V4Mn2Fe3O18 (P-1)

The starting structure is that of CoV2O6 (P-1), with the V on one of its sites replaced by Mn, and Co replaced by Fe.

VASP relaxed the atoms and the lattice in PBE+U, with PBE PAW potentials (O, V_pv, Mn_pv, Fe_pv), a 520 eV cutoff, Gaussian smearing of 0.05 eV, U = 3.25 eV on V d, U = 3.9 eV on Mn d, U = 5.3 eV on Fe d and 5×3×3 k-points along the computed cell's own vectors. r2SCAN was run once at that geometry, with no U, from the same starting spins. The spins are collinear and spin–orbit coupling is left out, so no moment has an orbital part. An atom's moment is the part within a sphere round it, so the atoms' moments needn't add up to the cell's. In a test, such moments on V to Ni lay typically 0.2 to 0.4 μB from measured ordered moments. In a test, a search of spin orders like the one below ended with antiparallel spins for three in four known antiferromagnets, and with parallel ones for seven in eight ferromagnets.

Computing times, on virtual CPUs of a shared server
Method | k-points | Work | Runs | Total CPU time
PBE+U (VASP) | 5×3×3 | 1 cell of 27 atoms, relaxed | 12 | 12 h
r2SCAN (VASP) | 5×3×3 | 1 cell of 27 atoms, fixed geometry | 1 | 2.8 h
A total includes any relaxation, mostly from another method's geometry, and further runs for band edges, spin states, other properties or references, whose cells and meshes can differ.

The PBE+U formation energy is against the pure elements, each relaxed by the same method but with no U on V, Mn or Fe. It includes the fitted corrections of Wang et al. (2021) that the Materials Project uses: −0.687 eV for each O, −1.700 eV for each V, −1.668 eV for each Mn and −2.256 eV for each Fe. In a test on known compounds, such values lay typically 0.05 eV per atom from measured enthalpies, and over 0.18 in one case of ten. It doesn't show whether the crystal is stable against other compounds.

The crystal is triclinic, P-1 (No. 2), with a = 4.862 Å, b = 7.324 Å, c = 9.227 Å, α = 104.9°, β = 92.3°, γ = 93.5°. These and the sites are of the conventional cell, and the computed one has 27 atoms.

Element | Site | Position | Spin moment in PBE+U (μB) | Spin moment in r2SCAN (μB)
O | 2i | 0.8416, 0.1397, 0.0207 | −0.32 | −0.33
O | 2i | 0.8223, 0.1416, 0.3645 | 0.03 | 0.04
O | 2i | 0.3418, 0.1646, 0.5047 | 0.04 | 0.06
O | 2i | 0.0961, 0.8208, 0.3046 | 0.02 | 0.03
O | 2i | 0.3368, 0.1878, 0.2216 | −0.01 | −0.01
O | 2i | 0.2981, 0.5198, 0.4204 | −0.01 | 0.00
O | 2i | 0.2806, 0.5072, 0.1005 | −0.03 | −0.02
O | 2i | 0.7835, 0.4561, 0.2392 | −0.03 | −0.02
O | 2i | 0.3518, 0.1758, 0.8877 | −0.42 | −0.39
V | 2i | 0.5183, 0.2734, 0.3944 | 0.08 | 0.08
V | 2i | 0.1124, 0.5726, 0.2648 | 0.10 | 0.11
Mn | 2i | 0.5571, 0.3050, 0.0531 | 3.70 | 3.43
Fe | 2i | 0.0261, 0.0072, 0.8419 | −4.24 | −4.00
Fe | 1b | 0, 0, 1/2 | 4.29 | 4.08

Net spin moment of the 27-atom cell: PBE+U gives 2.00 μB, r2SCAN gives 2.00 μB
Formation energy: PBE+U gives −1.996 eV/atom
Volume: PBE+U gives 11.72 Å³ per atom

In PBE+U the state given has antiparallel spins that don't cancel, and a gap at the computed k-points. Its spins started with sizes of 5 μB on Mn and 5 μB on Fe. The crystal was first relaxed from a start with parallel spins, and two other patterns of signs were then tried at that geometry. The lower lay 42 meV per atom of Fe or Mn below the first state, so it was relaxed in its turn and is the one given. The first had parallel spins, with a net moment of 22.00 μB for this cell. An order that wasn't tried may lie lower. The relaxation kept the symmetry of the atoms and their starting spins. Any distortions of under 0.02 Å were then averaged out.